Crystal record: MnPd3Au2Ni6 (Pmm2)

MnPd3Au2Ni6 was built from CoPd5Ni6 (Pmm2; itself made from Ni by substitution) by replacing Co by Mn, then replacing 40% of the Pd by Au in an ordered pattern.

Method
Structure relaxed by PBEsol in the program VASP. Also run on that structure: r2SCAN (VASP). Relaxed separately: the machine-learned potential MACE-MPA-0.

Computing times, on virtual CPUs of a shared Intel Xeon server
Method | k-points | One run
PBEsol (VASP) | 12×7×2 | 2.5 min on 16 CPUs
r2SCAN (VASP) | 12×7×2 | 9.3 min on 16 CPUs
MACE-MPA-0 | n/a | under 1 s on 1 CPU
One run is the wall time to compute the 12-atom cell from scratch, at fixed geometry with those k-points, plus any analysis of its bands, orbitals and charges, which differs between methods.

The formation energy's elemental references include antiferromagnetic fcc Mn. The density of states is a broadened average over interpolated bands, and can be 20% or more from the value at the Fermi level itself. The spins were started parallel, and another order may lie lower.

Structure
The crystal is orthorhombic (Pmm2). Its primitive cell in POSCAR format:
MnPd3Au2Ni6
1.0
2.6942 0 0
0 4.27 0
0 0 13.4779
Mn Ni Pd Au
1 6 3 2
Direct
0 0 0.606
0 0.5 0.7142
0.5 0 0.7584
0.5 0.5 0.568
0.5 0 0.4515
0 0 0.286
0 0.5 0.056
0.5 0.5 0.8728
0.5 0.5 0.2274
0.5 0 0.116
0 0 0.9389
0 0.5 0.4048

Stability
At 0 K, MACE-MPA-0 finds no imaginary vibration in a supercell of 48 atoms. In PBEsol it is unstable against its elements.

Properties
Formation energy (eV/atom): PBEsol gives 0.087, MACE-MPA-0 gives 0.073
Spin moment per atom (μB): PBEsol gives 0.64, r2SCAN gives 0.75
Volume per atom (Å³): PBEsol gives 12.92, MACE-MPA-0 gives 13.65
Bulk modulus (GPa): MACE-MPA-0 gives 157
Density of states within 0.4 eV of E_F (states/eV per atom): PBEsol gives 1.42, r2SCAN gives 0.90

It has no band gap in PBEsol, and the states at the Fermi level are mainly Ni d and Pd d. In Quantum ESPRESSO, PBEsol converged to another spin state.